Relaxed structures: NbMn2Al

One point defect at a time was put into NbMn2Al: Mn-on-Al antisite; Mn vacancy; Nb vacancy. The perfect cell has 32 atoms. Its lattice was held, and the atoms relaxed.

A neutral Mn-on-Al antisite in NbMn2Al (Fm-3m), 32-atom cell, spin-polarized, relaxed in PBE (VASP):
{"group": "Fm-3m", "cell": {"a": 11.987}, "sites": [["Al", "4b", 0, 0, 0.5], ["Al", "24d", 0, 0.25, 0.25], ["Mn", "4a", 0, 0, 0], ["Mn", "32f", 0.1215, 0.1215, 0.1215], ["Mn", "32f", 0.1254, 0.1254, 0.3746], ["Nb", "8c", 0.25, 0.25, 0.25], ["Nb", "24e", 0, 0, 0.252]]}

A neutral Mn vacancy in NbMn2Al (Fm-3m), 32-atom cell, spin-polarized, relaxed in PBE (VASP):
{"group": "F-43m", "cell": {"a": 11.987}, "sites": [["Al", "16e", 0.1239, 0.1239, 0.1239], ["Al", "16e", 0.1266, 0.1266, 0.6266], ["Mn", "4a", 0, 0, 0], ["Mn", "4b", 0, 0, 0.5], ["Mn", "4c", 0.25, 0.25, 0.25], ["Mn", "24f", 0, 0, 0.2489], ["Mn", "24g", 0.0036, 0.25, 0.25], ["Nb", "16e", 0.1246, 0.1246, 0.3754], ["Nb", "16e", 0.1295, 0.1295, 0.8705]]}

A neutral Nb vacancy in NbMn2Al (Fm-3m), 32-atom cell, spin-polarized, relaxed in PBE (VASP):
{"group": "Fm-3m", "cell": {"a": 11.987}, "sites": [["Al", "8c", 0.25, 0.25, 0.25], ["Al", "24e", 0, 0, 0.2463], ["Mn", "32f", 0.1201, 0.1201, 0.3799], ["Mn", "32f", 0.1253, 0.1253, 0.1253], ["Nb", "4a", 0, 0, 0], ["Nb", "24d", 0, 0.25, 0.25]]}
